Relaxed structures from a DFT study of interstitial Na in Cu2O (Pn-3m)

They can include metastable forms and reference structures, such as a clean host or a free molecule. Learned potentials proposed many of the starting structures, and made any amorphous part.

A periodic cell (Cu36NaO18, charge +1), relaxed in r2SCAN:
55
Lattice="0 -4.2466 -8.4931 -8.4931 0 4.2466 -4.2466 8.4931 0" pbc="T T T"
O -3.115 1.033 -7.597
Cu -4.186 -1.978 -6.558
Cu -4.153 2.048 -6.474
Cu -2.144 -0.04 -6.436
Cu -6.293 4.121 -6.353
O -5.338 -1.21 -5.305
O -1.109 -1.096 -5.318
O -5.236 2.978 -5.328
O -9.434 3.322 -5.272
Cu -10.539 2.153 -4.357
Cu -7.041 -1.38 -4.265
Cu -4.278 -0.078 -4.282
Cu -4.298 4.172 -4.269
Cu -8.475 -4.163 -4.198
Na -5.316 -3.188 -4.212
Cu -2.14 -2.175 -4.23
Cu -8.771 0.19 -4.23
Cu -6.211 1.813 -4.241
Cu -2.173 2.083 -4.239
Cu -7.729 3.599 -4.245
O -7.331 -3.07 -3.238
O -3.227 0.99 -3.191
O -7.528 5.276 -3.214
O -7.505 1.041 -3.126
Cu -8.468 -2.084 -2.151
Cu -6.399 -0.018 -2.078
Cu -2.148 -0.018 -2.079
Cu -4.302 2.076 -2.147
Cu -8.546 2.17 -2.09
Cu -6.447 4.248 -2.113
Cu -4.287 6.427 -2.123
Cu -10.833 4.308 -1.936
Cu -8.296 6.382 -1.918
O -5.387 3.137 -1.087
O -5.275 -1.044 -1.023
O -9.642 3.215 -1.027
O -5.291 7.472 -0.984
Cu -4.27 4.201 -0.068
Cu -8.563 -0.025 0.023
Cu -4.202 0.013 0.05
Cu -6.413 2.067 0.02
Cu -2.119 2.12 -0.023
Cu -8.541 4.271 0.025
Cu -10.639 6.38 -0.006
Cu -6.354 6.355 0.042
O -11.801 5.349 0.995
O -7.485 1.018 1.104
O -3.076 1.027 1.112
O -7.425 5.28 1.106
Cu -6.341 -0.172 1.957
Cu -10.736 4.281 2.046
Cu -8.531 2.147 2.142
Cu -6.362 4.151 2.114
Cu -8.445 6.411 2.163
O -9.659 3.253 3.117

A periodic cell (Cu36NaO18, charge -1), relaxed in r2SCAN:
55
Lattice="0 -4.2466 -8.4931 -8.4931 0 4.2466 -4.2466 8.4931 0" pbc="T T T"
O -3.237 1.141 -7.419
Cu -4.004 -2.258 -6.683
Cu -2.171 0.02 -6.382
Cu -6.298 4.07 -6.368
Cu -4.369 2.055 -6.255
O -5.172 -1.474 -5.525
O -1.1 -1.082 -5.33
O -9.451 3.16 -5.307
O -5.491 2.994 -5.088
Cu -6.236 1.212 -4.525
Cu -4.232 -0.29 -4.375
Cu -8.384 -4.076 -4.287
Na -5.264 -3.354 -4.311
Cu -2.167 -2.196 -4.29
Cu -10.635 2.153 -4.288
Cu -4.388 4.157 -4.155
Cu -6.712 -1.091 -4.12
Cu -8.678 0.32 -4.089
Cu -2.405 2.118 -4.093
Cu -7.605 3.249 -4.034
O -7.267 -2.9 -3.381
O -7.542 5.243 -3.256
O -3.341 0.84 -3.154
O -7.702 1.507 -2.913
Cu -8.411 -1.916 -2.263
Cu -2.127 -0.065 -2.099
Cu -4.318 2.036 -2.104
Cu -4.236 6.414 -2.106
Cu -6.517 0.261 -2.037
Cu -6.428 4.365 -2.048
Cu -11.001 4.486 -1.957
Cu -8.383 6.41 -2.031
Cu -8.854 2.415 -1.837
O -5.383 -0.995 -1.135
O -5.329 3.215 -1.083
O -5.227 7.493 -0.983
O -10.009 3.414 -0.807
Cu -4.183 -0.046 -0.091
Cu -1.933 2.135 -0.133
Cu -10.688 6.41 -0.059
Cu -8.521 -0.024 0.004
Cu -6.353 2.089 -0.002
Cu -4.258 4.27 -0.002
Cu -6.317 6.344 -0.01
Cu -8.647 4.337 0.067
O -2.877 0.891 0.85
O -7.34 5.21 1.041
O -11.764 5.323 1.012
O -7.417 1.005 1.081
Cu -6.318 -0.275 1.906
Cu -6.228 3.976 1.951
Cu -8.438 2.18 2.11
Cu -10.658 4.3 2.092
Cu -8.378 6.301 2.151
O -9.459 3.366 3.137

A periodic cell (Cu36NaO18, atomic moments summing to 0.9 μB), relaxed in r2SCAN:
55
Lattice="0 -4.2466 -8.4931 -8.4931 0 4.2466 -4.2466 8.4931 0" pbc="T T T"
O -3.233 1.148 -7.421
Cu -4.012 -2.169 -6.688
Cu -2.172 0.028 -6.374
Cu -6.323 4.077 -6.367
Cu -4.362 2.088 -6.277
O -5.196 -1.431 -5.495
O -1.099 -1.082 -5.329
O -9.448 3.158 -5.313
O -5.492 3.006 -5.103
Cu -6.248 1.245 -4.524
Cu -4.241 -0.251 -4.375
Cu -8.398 -4.073 -4.273
Na -5.26 -3.348 -4.336
Cu -2.146 -2.2 -4.271
Cu -10.635 2.146 -4.3
Cu -4.376 4.157 -4.166
Cu -6.712 -1.109 -4.122
Cu -8.67 0.291 -4.095
Cu -2.389 2.11 -4.118
Cu -7.644 3.265 -4.012
O -7.264 -2.911 -3.362
O -7.538 5.232 -3.256
O -3.342 0.859 -3.159
O -7.672 1.456 -2.954
Cu -8.415 -1.948 -2.24
Cu -2.142 -0.065 -2.099
Cu -4.336 2.046 -2.124
Cu -6.407 4.352 -2.075
Cu -4.233 6.409 -2.111
Cu -6.511 0.24 -2.039
Cu -10.951 4.474 -1.958
Cu -8.387 6.398 -2.036
Cu -8.843 2.334 -1.855
O -5.384 -1.004 -1.144
O -5.332 3.212 -1.079
O -5.225 7.501 -0.995
O -9.957 3.381 -0.831
Cu -4.197 -0.036 -0.1
Cu -1.948 2.126 -0.1
Cu -10.686 6.402 -0.06
Cu -8.527 -0.019 0.009
Cu -6.364 2.097 0.002
Cu -4.258 4.282 -0.009
Cu -6.31 6.356 -0.012
Cu -8.633 4.311 0.085
O -2.928 0.906 0.881
O -7.335 5.22 1.04
O -11.751 5.31 1.015
O -7.42 1.01 1.087
Cu -6.329 -0.275 1.909
Cu -6.241 4.008 1.974
Cu -8.438 2.172 2.131
Cu -10.639 4.305 2.103
Cu -8.387 6.295 2.147
O -9.468 3.344 3.16

A periodic cell (Cu36NaO18, charge +1), relaxed in r2SCAN:
55
Lattice="0 -4.2466 -8.4931 -8.4931 0 4.2466 -4.2466 8.4931 0" pbc="T T T"
O -3.351 1.115 -7.503
Cu -2.248 0.109 -6.423
Cu -4.33 2.198 -6.375
Cu -4.206 -2.12 -6.319
Cu -6.358 0.047 -6.332
Cu -6.338 4.219 -6.282
O -1.105 -0.918 -5.406
O -5.224 -0.977 -5.296
O -9.547 3.224 -5.231
O -5.252 3.244 -5.163
Cu -4.267 4.983 -4.927
Cu -6.545 2.129 -4.396
Cu -6.323 -2.048 -4.282
Cu -2.094 -2.026 -4.277
Cu -10.708 2.163 -4.265
Cu -8.495 0.009 -4.244
Cu -4.184 0.079 -4.196
Cu -8.46 4.305 -4.185
O -7.485 -3.087 -3.304
O -7.429 1.063 -3.162
O -7.375 5.402 -3.157
O -3.206 1.227 -3.124
Na -4.288 3.191 -3.146
Cu -8.544 -1.878 -2.359
Cu -2.123 0.066 -2.168
Cu -8.507 2.188 -2.164
Cu -10.703 4.332 -2.193
Cu -4.298 6.354 -2.155
Cu -6.378 -0.007 -2.065
Cu -8.507 6.385 -2.081
Cu -6.562 4.258 -1.922
Cu -4.224 1.367 -1.424
O -5.301 3.079 -1.166
O -9.619 3.251 -1.144
O -5.372 7.423 -1.104
O -5.379 -1.137 -0.969
Cu -0.043 0.024 -0.078
Cu -8.532 0.089 -0.024
Cu -10.473 2.034 -0.033
Cu -6.36 2.093 -0.033
Cu -2.16 2.074 0.017
Cu -4.359 4.208 -0.044
Cu -8.537 4.251 -0.018
Cu -6.423 6.345 -0.022
Cu -10.701 6.302 0.084
Cu -4.315 -0.236 0.282
O -3.186 0.988 1.137
O -7.42 1.073 1.08
O -11.784 5.19 1.068
O -7.476 5.295 1.086
Cu -8.515 2.14 2.116
Cu -6.365 0.017 2.168
Cu -10.488 4.406 2.161
Cu -8.52 6.353 2.195
O -9.585 3.179 3.212

A periodic cell (Cu80NaO40, charge +1), relaxed in r2SCAN:
121
Lattice="4.2466 8.4931 8.4931 8.4931 -4.2466 8.4931 4.2466 8.4931 -8.4931" pbc="T T T"
Cu 6.216 6.355 -4.402
Cu 6.4 10.695 -4.297
Cu 4.322 8.504 -4.189
O 5.353 5.271 -3.161
Na 8.488 7.423 -3.181
O 5.385 9.62 -3.175
Cu 8.507 10.58 -2.181
Cu 6.379 12.736 -2.159
Cu 6.419 4.215 -2.074
Cu 4.281 6.358 -2.122
Cu 6.219 8.506 -1.941
Cu 8.516 5.645 -1.396
O 7.477 7.345 -1.178
O 7.438 11.645 -1.119
O 3.171 3.19 -1.047
Cu 6.403 6.354 -0.051
Cu 2.093 2.11 -0.008
Cu 4.25 4.27 -0.011
Cu 8.443 8.424 -0.032
Cu 4.253 8.501 -0.015
Cu 6.369 10.599 -0.039
Cu 10.573 10.593 -0.023
Cu 8.473 12.7 -0.023
Cu 8.481 16.947 0.014
Cu 10.583 6.29 0.059
Cu 8.512 4.006 0.279
O 5.208 1.093 1.014
O 5.345 5.317 1.047
O 9.484 9.524 1.018
O 9.527 13.762 1.048
O 1.065 1.018 1.071
O 5.3 9.573 1.058
O 9.58 5.22 1.201
Cu 4.176 2.378 1.883
Cu 6.366 4.237 2.148
Cu 4.272 6.401 2.087
Cu 12.734 6.362 2.099
Cu 6.357 8.503 2.119
Cu 10.568 8.489 2.09
Cu 8.458 10.603 2.1
Cu 2.122 -0.016 2.177
Cu 8.467 2.094 2.169
Cu 10.695 4.197 2.234
Cu 8.499 6.339 2.189
Cu 10.611 12.77 2.163
Cu 8.523 14.832 2.159
O 3.135 3.333 3.095
O 11.671 7.453 3.138
O 7.396 3.155 3.24
O 7.411 7.435 3.183
O 7.438 11.683 3.19
O 3.22 -0.983 3.308
O 11.758 3.141 3.287
O 11.694 11.753 3.256
Cu 4.216 0.74 3.562
Cu 8.454 -0.009 4.229
Cu 4.224 4.322 4.206
Cu 10.631 6.385 4.222
Cu 8.486 8.504 4.229
Cu 12.727 8.526 4.198
Cu 6.339 2.067 4.285
Cu 10.627 2.094 4.293
Cu 8.484 4.222 4.281
Cu 6.362 6.366 4.253
Cu 6.369 10.626 4.252
Cu 10.624 10.648 4.268
Cu 8.506 12.716 4.279
Cu 12.779 12.795 4.321
O 5.251 0.936 5.259
O 9.519 1.037 5.31
O 5.304 5.305 5.321
O 9.582 5.307 5.286
O 5.294 9.566 5.306
O 9.54 9.572 5.294
O 13.817 9.556 5.265
O 13.784 13.922 5.384
Cu 8.495 6.349 6.345
Cu 8.461 -2.131 6.378
Cu 10.595 -0.013 6.372
Cu 6.525 0.154 6.388
Cu 8.46 2.107 6.378
Cu 6.367 4.242 6.383
Cu 10.63 4.245 6.36
Cu 4.225 6.371 6.368
Cu 12.754 6.407 6.351
Cu 6.343 8.477 6.355
Cu 10.596 8.496 6.351
Cu 8.469 10.623 6.363
Cu 12.759 10.566 6.376
Cu 14.863 12.785 6.365
O 11.693 3.179 7.417
O 7.397 7.386 7.397
O 11.654 7.43 7.417
O 15.888 11.674 7.426
O 7.363 -1.115 7.458
O 7.424 3.186 7.459
O 11.732 11.621 7.484
Cu 8.436 8.486 8.437
Cu 8.417 -0.006 8.483
Cu 10.574 2.163 8.462
Cu 8.466 4.273 8.52
Cu 6.341 6.333 8.477
Cu 10.573 6.39 8.485
Cu 12.723 8.48 8.489
Cu 10.592 10.593 8.483
Cu 14.852 10.589 8.5
O 9.44 1.146 9.488
O 9.499 5.37 9.582
O 13.775 9.542 9.57
Cu 10.515 0.109 10.551
Cu 8.447 2.201 10.624
Cu 10.591 4.299 10.614
Cu 12.716 6.407 10.578
Cu 10.535 8.531 10.584
Cu 14.852 8.489 10.627
Cu 8.448 6.443 10.653
O 11.678 3.209 11.629
O 11.625 7.458 11.628
Cu 10.618 2.149 12.701
Cu 12.72 4.266 12.725
Cu 10.785 6.214 12.724

A periodic cell (Cu80NaO40, atomic moments summing to 0.9 μB), relaxed in r2SCAN:
121
Lattice="4.2466 8.4931 8.4931 8.4931 -4.2466 8.4931 4.2466 8.4931 -8.4931" pbc="T T T"
Cu 6.426 10.62 -4.352
Cu 6.424 6.327 -4.256
Cu 4.309 8.441 -4.299
O 5.455 9.468 -3.289
O 5.354 5.264 -3.193
Cu 2.135 4.177 -2.117
Cu 6.351 4.177 -2.08
Cu 4.294 6.312 -2.119
Cu 8.528 6.354 -2.111
Cu 6.446 8.418 -2.148
Cu 8.459 10.658 -2.139
O 3.143 3.038 -1.064
O 7.442 7.365 -1.016
O 7.422 11.71 -1.044
Cu 0.05 0.094 0.047
Cu 4.176 4.174 -0.038
Cu 8.481 4.208 0.025
Cu 6.337 6.307 0.008
Cu 10.566 6.413 -0.026
Cu 4.307 8.432 0.026
Cu 8.462 8.489 0.029
Cu 6.39 10.622 0.027
Cu 10.552 10.674 0.003
Cu 8.512 12.791 -0.031
O 5.148 0.972 1.008
O 1.21 1.16 1.012
O 5.22 5.258 1.031
O 9.577 5.286 1.042
O 9.607 13.864 0.986
O 5.322 9.552 1.084
O 9.508 9.591 1.073
Cu 8.497 2.161 2.127
Cu 6.323 4.243 2.111
Cu 10.626 4.224 2.121
Cu 4.233 6.349 2.141
Cu 8.507 6.345 2.099
Cu 12.806 6.397 2.079
Cu 6.381 8.47 2.128
Cu 10.562 8.5 2.131
Cu 8.444 10.639 2.143
Cu 10.583 12.806 2.133
Cu 8.526 14.888 2.078
Cu 4.366 2.159 2.224
Cu 1.991 -0.001 2.256
O 3.204 -1.125 3.116
O 3.148 3.282 3.076
O 11.672 7.409 3.13
O 11.679 3.145 3.181
O 7.447 3.243 3.183
O 7.44 7.39 3.173
O 7.375 11.689 3.206
O 11.552 11.788 3.323
Cu 4.219 0.001 4.17
Cu 6.338 2.182 4.201
Cu 4.192 4.301 4.2
Cu 10.67 6.325 4.232
Cu 6.351 6.357 4.246
Cu 12.707 8.481 4.225
Cu 8.496 0.057 4.255
Cu 10.628 2.091 4.264
Cu 8.538 4.255 4.265
Cu 8.5 8.437 4.261
Cu 6.347 10.624 4.307
Cu 10.579 10.578 4.316
Cu 8.479 12.716 4.269
Cu 12.741 12.787 4.312
O 5.229 1.128 5.225
O 5.264 5.31 5.306
O 9.626 5.28 5.337
O 13.754 9.546 5.304
O 13.879 13.834 5.307
O 9.57 1.064 5.366
O 9.589 9.435 5.367
O 5.29 9.596 5.415
Cu 6.374 8.268 6.158
Cu 8.537 10.752 6.168
Cu 6.286 0.084 6.304
Cu 12.906 6.287 6.273
Cu 8.456 -2.034 6.44
Cu 8.49 2.153 6.388
Cu 10.688 4.186 6.377
Cu 6.34 4.251 6.356
Cu 4.273 6.424 6.4
Cu 8.57 6.388 6.376
Cu 10.693 8.363 6.41
Cu 14.843 8.503 6.366
Cu 12.715 10.582 6.416
Cu 14.919 12.783 6.406
O 7.32 -0.936 7.422
O 7.406 3.215 7.436
O 11.873 7.308 7.388
O 7.545 7.516 7.424
O 11.735 3.112 7.455
O 11.643 11.61 7.507
O 15.978 11.74 7.495
Cu 6.472 6.4 8.427
Na 7.413 9.517 8.412
Cu 9.941 -1.327 8.519
Cu 8.219 0.28 8.513
Cu 10.569 2.173 8.53
Cu 8.519 4.239 8.49
Cu 10.936 6.119 8.467
Cu 9.228 7.725 8.508
Cu 12.83 8.462 8.46
Cu 10.555 10.527 8.53
Cu 14.889 10.66 8.515
O 9.668 5.222 9.54
O 13.795 9.592 9.545
O 9.388 1.247 9.603
Cu 10.502 0.113 10.575
Cu 8.577 6.314 10.58
Cu 12.763 6.398 10.632
Cu 10.557 8.516 10.586
Cu 14.832 8.518 10.624
Cu 8.373 2.264 10.737
Cu 10.68 4.216 10.689
O 11.692 7.513 11.646
O 11.733 3.167 11.767
Cu 10.661 6.418 12.715
Cu 10.599 2.132 12.784
Cu 12.75 4.279 12.824

A periodic cell (Cu36NaO18, charge +1), relaxed in r2SCAN:
55
Lattice="0 -4.2466 -8.4931 -8.4931 0 4.2466 -4.2466 8.4931 0" pbc="T T T"
Cu -0.036 -4.226 -8.479
O -3.206 1.025 -7.442
Cu -2.14 -0.026 -6.371
Cu -6.415 4.19 -6.368
Cu -4.272 -2.208 -6.294
Cu -4.348 1.976 -6.327
Cu -6.265 -0.108 -6.221
O -9.57 3.149 -5.355
O -1.101 -1.073 -5.271
O -5.382 3.099 -5.268
O -5.291 -1.229 -5.09
Cu -7.001 -2.057 -4.713
Cu -8.202 4.022 -4.427
Cu -4.276 4.238 -4.295
Cu -2.157 -2.171 -4.23
Cu -8.572 -0.035 -4.22
Cu -4.206 0.029 -4.242
Cu -6.421 2.034 -4.165
Cu -10.634 2.114 -4.25
O -3.06 1.149 -3.289
O -7.48 -3.157 -3.18
O -7.497 5.268 -3.187
O -7.492 0.97 -3.087
Na -5.364 -2.745 -2.824
Cu -4.2 2.131 -2.211
Cu -6.387 4.212 -2.167
Cu -4.227 6.406 -2.179
Cu -8.595 -2.144 -2.133
Cu -1.964 0.163 -2.149
Cu -8.532 2.172 -2.135
Cu -11.213 3.817 -2.086
Cu -6.282 0.038 -2.04
Cu -7.552 6.681 -1.783
O -5.133 -1.175 -1.216
O -9.543 3.416 -1.208
O -5.293 3.152 -1.127
O -5.296 7.423 -1.06
Cu -4.203 -0.045 -0.082
Cu -6.362 2.107 -0.051
Cu -10.531 2.283 -0.1
Cu -8.496 -0.001 0.002
Cu -2.208 2.134 -0.04
Cu -4.248 4.22 -0.046
Cu -8.437 4.281 0.018
Cu -10.491 6.466 0.009
Cu -6.192 6.33 0.178
O -11.686 5.392 0.93
O -7.45 1.103 1.044
O -3.219 1.036 1.05
O -7.303 5.211 1.169
Cu -8.635 2.186 1.986
Cu -10.659 4.33 2.035
Cu -6.385 0.01 2.101
Cu -8.477 6.283 2.13
O -9.667 3.231 3.13

A periodic cell (Cu36NaO18, charge +1), relaxed in r2SCAN:
55
Lattice="0 -4.2466 -8.4931 -8.4931 0 4.2466 -4.2466 8.4931 0" pbc="T T T"
O -3.237 1.122 -7.393
Cu -6.39 4.358 -6.372
Cu -4.276 -2.042 -6.278
Cu -2.158 0.065 -6.332
Cu -4.472 1.867 -6.201
O -1.076 -0.98 -5.261
O -5.403 3.208 -5.317
O -5.356 -0.995 -5.223
O -9.657 2.968 -5.156
Cu -10.372 1.108 -4.605
Cu -8.326 -0.135 -4.348
Cu -8.462 4.116 -4.298
Cu -4.288 4.278 -4.302
Cu -2.16 -2.075 -4.237
Cu -6.421 -2.048 -4.155
Cu -4.196 0.031 -4.196
Cu -6.419 2.124 -4.222
Na -11.265 3.246 -3.633
O -7.412 0.977 -3.166
O -3.044 1.051 -3.16
O -7.491 5.296 -3.246
O -7.492 -3.151 -3.142
Cu -8.461 2.119 -2.158
Cu -6.388 4.248 -2.195
Cu -8.527 -2.067 -2.078
Cu -6.274 0.022 -2.08
Cu -1.988 -0.04 -2.094
Cu -4.155 2.135 -2.148
Cu -8.469 6.375 -2.103
Cu -4.239 6.37 -2.114
Cu -10.575 4.811 -1.691
O -9.61 3.223 -1.221
O -5.262 3.23 -1.145
O -5.183 -0.993 -0.99
O -5.187 7.435 -0.94
Cu -10.566 2.144 -0.055
Cu -2.176 2.333 -0.06
Cu -8.508 4.237 -0.114
Cu -8.398 0.01 0.019
Cu -4.157 0.124 0.045
Cu -0.493 0.569 -0.022
Cu -6.258 2.132 -0.046
Cu -4.267 4.293 -0.003
Cu -6.366 6.39 0.029
Cu -10.576 6.505 0.081
O -7.214 0.995 1.047
O -11.698 5.338 1.003
O -7.486 5.297 1.017
O -3.165 1.267 1.097
Cu -10.59 4.111 1.853
Cu -6.199 -0.147 2.089
Cu -8.356 2.031 2.056
Cu -6.404 4.26 2.115
Cu -8.564 6.266 2.175
O -9.476 3.147 3.005

A periodic cell (Cu36NaO18, charge +1), relaxed in r2SCAN:
55
Lattice="0 -4.2466 -8.4931 -8.4931 0 4.2466 -4.2466 8.4931 0" pbc="T T T"
O -3.096 1.117 -7.576
Cu -4.158 -2.061 -6.562
Cu -6.225 4.128 -6.636
Cu -2.143 -0.003 -6.457
Cu -4.201 2.108 -6.487
Cu -6.27 -0.168 -6.327
O -1.124 -1.088 -5.365
O -5.391 2.982 -5.367
O -5.286 -1.354 -5.266
O -9.395 3.285 -5.332
Cu -10.508 2.163 -4.4
Cu -4.322 -0.121 -4.27
Cu -6.321 1.657 -4.334
Cu -6.917 3.967 -4.316
Cu -4.328 4.112 -4.305
Cu -8.465 -4.18 -4.239
Cu -2.143 -2.036 -4.15
Cu -6.969 -1.489 -4.233
Cu -8.684 0.173 -4.24
Cu -2.228 2.142 -4.224
Na -9.441 5.09 -4.126
O -7.327 -3.138 -3.209
O -3.318 1.036 -3.229
O -7.568 1.076 -3.061
O -7.47 5.348 -3.104
Cu -8.479 -2.127 -2.153
Cu -4.339 6.426 -2.157
Cu -6.463 -0.018 -2.066
Cu -2.202 0.023 -2.148
Cu -4.349 2.111 -2.13
Cu -8.567 2.165 -1.971
Cu -10.85 4.281 -1.859
Cu -6.429 4.354 -1.909
Cu -8.322 6.45 -1.874
O -5.327 7.524 -1.054
O -5.36 -1.046 -0.999
O -5.364 3.156 -0.991
O -9.609 3.268 -0.926
Cu -2.073 2.198 -0.142
Cu -8.58 -0.026 -0.011
Cu -4.23 0.047 -0.029
Cu -4.229 4.24 -0.017
Cu -10.719 6.362 -0.003
Cu -6.311 6.372 0.028
Cu -6.408 2.056 0.064
Cu -8.449 4.291 0.101
O -3.048 1.085 0.937
O -11.867 5.305 0.987
O -7.487 0.966 1.099
O -7.289 5.27 1.165
Cu -6.34 -0.189 1.983
Cu -10.729 4.313 2.029
Cu -8.48 2.152 2.112
Cu -8.332 6.409 2.195
O -9.568 3.322 3.045

A periodic cell (Cu36NaO18, charge +1), relaxed in r2SCAN:
55
Lattice="0 -4.2466 -8.4931 -8.4931 0 4.2466 -4.2466 8.4931 0" pbc="T T T"
O -3.12 1.021 -7.512
Cu -4.23 -1.994 -6.527
Cu -2.135 -0.053 -6.37
Cu -4.152 2.069 -6.41
Cu -6.315 4.149 -6.309
O -5.361 -1.189 -5.278
O -1.093 -1.121 -5.272
O -5.216 3.051 -5.289
O -9.502 3.309 -5.259
Cu -7.076 -1.435 -4.262
Cu -4.277 -0.079 -4.26
Cu -10.569 2.149 -4.289
Cu -8.463 -4.194 -4.172
Na -5.313 -3.185 -4.203
Cu -2.141 -2.199 -4.202
Cu -8.757 0.188 -4.216
Cu -6.16 1.87 -4.196
Cu -2.147 2.058 -4.211
Cu -7.792 3.541 -4.237
Cu -4.235 4.209 -4.231
O -7.336 -3.099 -3.194
O -3.207 0.966 -3.169
O -7.529 5.233 -3.21
O -7.471 1.041 -3.143
Cu -8.459 -2.121 -2.095
Cu -6.385 -0.033 -2.097
Cu -2.14 -0.043 -2.055
Cu -8.524 2.132 -2.075
Cu -4.266 2.069 -2.13
Cu -6.423 4.233 -2.122
Cu -4.268 6.413 -2.078
Cu -10.799 4.263 -1.93
Cu -8.295 6.352 -1.927
O -5.341 3.155 -1.085
O -5.265 -1.058 -1.042
O -9.612 3.184 -1.006
O -5.293 7.452 -0.954
Cu -8.546 -0.014 0.026
Cu -6.385 2.103 0.018
Cu -2.137 2.09 0.015
Cu -4.256 4.208 -0.026
Cu -8.531 4.257 0.049
Cu -10.606 6.394 0.023
Cu -4.217 0.001 0.052
Cu -6.372 6.353 0.069
O -3.122 1.016 1.142
O -7.477 1.06 1.081
O -7.447 5.293 1.137
O -11.739 5.364 1.054
Cu -6.378 -0.136 1.977
Cu -8.536 2.148 2.144
Cu -6.375 4.173 2.143
Cu -10.696 4.27 2.096
Cu -8.515 6.405 2.167
O -9.652 3.215 3.173

A periodic cell (Cu36NaO18, charge +1), relaxed in HSE06:
55
Lattice="0 -4.2466 -8.4931 -8.4931 0 4.2466 -4.2466 8.4931 0" pbc="T T T"
O -3.32 1.105 -7.488
Cu -6.363 0.03 -6.354
Cu -2.223 0.081 -6.423
Cu -4.312 2.179 -6.366
Cu -4.225 -2.108 -6.34
Cu -6.367 4.219 -6.306
O -1.099 -0.948 -5.386
O -5.245 -0.985 -5.298
O -9.552 3.21 -5.252
O -5.277 3.238 -5.2
Cu -4.268 4.942 -4.895
Cu -6.34 -2.053 -4.277
Cu -2.124 -2.029 -4.279
Cu -6.498 2.123 -4.341
Cu -10.686 2.157 -4.251
Cu -8.512 0.019 -4.247
Cu -4.204 0.075 -4.203
Cu -8.484 4.302 -4.208
O -7.476 -3.092 -3.265
O -7.44 1.057 -3.168
Na -4.277 3.192 -3.162
O -7.411 5.401 -3.174
O -3.184 1.179 -3.126
Cu -8.536 -1.898 -2.327
Cu -8.517 2.164 -2.158
Cu -10.668 4.325 -2.19
Cu -4.269 -2.092 -2.092
Cu -6.393 -0.01 -2.076
Cu -2.118 0.039 -2.143
Cu -4.288 6.351 -2.138
Cu -6.515 4.275 -2.004
Cu -4.256 1.439 -1.457
O -5.328 3.111 -1.143
O -9.603 3.242 -1.133
O -5.349 7.422 -1.078
O -5.367 -1.102 -0.982
Cu -0.033 0.027 -0.047
Cu -8.516 0.058 -0.019
Cu -10.515 2.077 -0.027
Cu -6.394 2.126 -0.01
Cu -2.153 2.093 0.026
Cu -4.339 4.219 -0.039
Cu -8.535 4.256 -0.013
Cu -6.408 6.356 -0.002
Cu -10.674 6.328 0.076
Cu -4.293 -0.2 0.235
O -3.196 1.01 1.116
O -7.434 1.07 1.083
O -11.757 5.224 1.064
O -7.474 5.301 1.081
Cu -8.507 2.138 2.133
Cu -6.378 0.016 2.168
Cu -10.533 4.35 2.158
Cu -8.517 6.358 2.179
O -9.582 3.18 3.213

A periodic cell (Cu36NaO18, net moment 1 μB), relaxed in HSE06:
55
Lattice="0 -4.2466 -8.4931 -8.4931 0 4.2466 -4.2466 8.4931 0" pbc="T T T"
O -3.214 1.15 -7.416
Cu -4.025 -2.246 -6.655
Cu -2.169 0.023 -6.37
Cu -6.309 4.114 -6.379
Cu -4.339 2.109 -6.289
O -5.165 -1.397 -5.518
O -1.111 -1.098 -5.331
O -9.462 3.16 -5.337
O -5.473 3.039 -5.138
Cu -6.222 1.279 -4.496
Cu -4.231 -0.245 -4.361
Cu -8.397 -4.112 -4.276
Na -5.249 -3.332 -4.342
Cu -2.156 -2.201 -4.257
Cu -10.625 2.168 -4.285
Cu -4.378 4.184 -4.181
Cu -6.714 -1.155 -4.126
Cu -8.654 0.284 -4.116
Cu -2.362 2.097 -4.107
Cu -7.671 3.278 -4.016
O -7.289 -2.96 -3.336
O -3.336 0.872 -3.15
O -7.523 5.237 -3.214
O -7.697 1.446 -2.944
Cu -8.449 -2.012 -2.221
Cu -2.135 -0.057 -2.106
Cu -4.332 2.052 -2.117
Cu -6.399 4.322 -2.06
Cu -8.457 6.388 -2.063
Cu -4.246 6.4 -2.119
Cu -6.525 0.225 -2.044
Cu -10.872 4.426 -1.999
Cu -8.828 2.345 -1.844
O -5.395 -1.003 -1.124
O -5.313 3.207 -1.054
O -5.233 7.49 -1.013
O -9.932 3.37 -0.808
Cu -4.198 -0.052 -0.093
Cu -1.972 2.14 -0.116
Cu -8.555 -0.019 0
Cu -6.38 2.107 -0.001
Cu -4.232 4.285 -0.005
Cu -10.685 6.403 -0.046
Cu -6.304 6.364 -0.009
Cu -8.611 4.314 0.081
O -2.931 0.908 0.859
O -7.335 5.24 1.033
O -11.751 5.316 1.018
O -7.446 1.017 1.064
Cu -6.341 -0.198 1.95
Cu -6.239 4.04 1.982
Cu -8.451 2.174 2.118
Cu -10.646 4.306 2.103
Cu -8.412 6.311 2.106
O -9.477 3.34 3.152
